Trigonal Ga3VO7 from first principles

The starting structure is a calculated one, made by putting other elements into a structure from the Materials Project or the Crystallography Open Database and relaxing it with the learned potential PET-OMat.

We optimised the atoms and lattice with plane-wave r2SCAN in our DFT code, keeping the symmetry. We then ran the hybrid HSE06 (our DFT code) on the result. For comparison we relaxed it with PBEsol (our DFT code).

Computing times, on virtual CPUs of a shared AMD EPYC server
Method | k-points | One run
r2SCAN (our DFT code) | 5×5×5 | 40 s on 1 CPU
PBEsol (our DFT code) | 5×5×5 | 21 s on 1 CPU
r2SCAN+rVV10 (our DFT code) | 5×5×5 | 21 s on 1 CPU
mTASK (VASP) | 5×5×5 | not given
HSE06 (our DFT code) | 3×3×3 | 50 s on 1 CPU
sX-LDA (VASP) | 3×3×3 | not given
HSE06+BSE (VASP) | 6×6×6 | not given
One run is the wall time to compute the 11-atom cell from scratch, at fixed geometry with those k-points, plus any analysis of its bands, orbitals and charges, which differs between methods. The time of a method with +BSE in its name includes its semilocal bands and screening, but not the run whose gap it borrows.

The crystal is trigonal (R3m). Its primitive cell in JSON:
{"lattice_angstrom": [[1.0577, -3.109, 4.0366], [-5.2037, 0.0017, 0.0], [1.0577, -3.109, -4.0366]], "species": ["O", "O", "O", "O", "O", "O", "O", "V", "Ga", "Ga", "Ga"], "fractional": [[0.1489, 0.1489, 0.1489], [0.024, 0.024, 0.6333], [0.024, 0.6333, 0.024], [0.6333, 0.024, 0.024], [0.5939, 0.5939, 0.2543], [0.5939, 0.2543, 0.5939], [0.2543, 0.5939, 0.5939], [0.407, 0.407, 0.407], [0.8758, 0.8758, 0.2517], [0.8758, 0.2517, 0.8758], [0.2517, 0.8758, 0.8758]]}

Method | Band gap (eV) | Formation energy (eV/atom) | Volume per atom (Å³) | Mean static permittivity
r2SCAN | 3.72 | −2.199 | 11.87 | 9.9
HSE06 | 5.00 | n/a | n/a | n/a
PBEsol | 3.35 | −2.046 | 11.93 | 10.6

In r2SCAN the gap is nearly direct; the valence edge is mainly O p; the conduction edge is mainly V d. Excitons were added by the Bethe-Salpeter equation (HSE06+BSE, in VASP), on PBEsol bands moved rigidly to the gap of HSE06. In tests, such excitons' binding energies lay up to 35% above those of published calculations. The ions are held still. In a polar crystal their screening weakens the real binding, at times severalfold if it is well under 1 eV. The equation's k-mesh and limited bands can put its refractive index 5% off, or 10% near the absorption edge. HSE06's gap is often 1 to 3 eV too narrow in a wide-gap crystal, and about 1 eV in a thin film, which puts the excitons too low by as much, and an index up to 15% too high. In HSE06+BSE, the lowest direct exciton's binding energy is 1.63 eV, the lowest bright exciton's energy is 3.77 eV and the mean refractive index at 589 nm is 2.05. The binding energy counts from the smallest direct gap, and that exciton is dark or weak.

At 0 K, r2SCAN finds no imaginary vibration at the zone centre.